Fe2RhCoAl4 (P4/mmm)

Fe2RhCoAl4 was built from Ru2RhCoAl4 (P4/mmm; itself made from RuAl by substitution) by replacing Ru by Fe.

We optimised the atoms and lattice with plane-wave PBE in Quantum ESPRESSO, keeping the symmetry. For comparison we relaxed it with the machine-learned potential SevenNet-l3i5.

Computing times, on virtual CPUs of a shared server
Method | k-points | One run
PBE (Quantum ESPRESSO) | 6×6×12 | 3.6 min on 8 CPUs
SevenNet-l3i5 | n/a | 1.3 s on 1 CPU
One run is the wall time to compute the 8-atom cell from scratch, at fixed geometry with those k-points, plus any analysis of its bands, orbitals and charges, which differs between methods.

The density of states is a broadened average over interpolated bands, and can be 20% or more from the value at the Fermi level itself. In a related crystal, the density of states at E_F still moved on a denser k-mesh. The spins were started parallel, and another order may lie lower.

The crystal is tetragonal (P4/mmm). Its primitive cell in fractional coordinates:
a, b, c = 5.829, 5.829, 2.878 Å; α, β, γ = 90°, 90°, 90°
Al 0.2428 0.7572 0
Al 0.2428 0.2428 0
Al 0.7572 0.7572 0
Al 0.7572 0.2428 0
Co 0 0 0.5
Fe 0.5 0 0.5
Fe 0 0.5 0.5
Rh 0.5 0.5 0.5

Property | Method and value
Formation energy (eV/atom) | PBE gives −0.561, SevenNet-l3i5 gives −0.639
Spin moment per atom (μB) | PBE gives 0.14
Volume per atom (Å³) | PBE gives 12.22, SevenNet-l3i5 gives 12.32
Bulk modulus (GPa) | SevenNet-l3i5 gives 209
Density of states at E_F (states/eV per atom) | PBE gives 0.66

It has no band gap in PBE, and the states at the Fermi level are mainly Fe d.

At 0 K, SevenNet-l3i5 finds no imaginary vibration in a supercell of 16 atoms.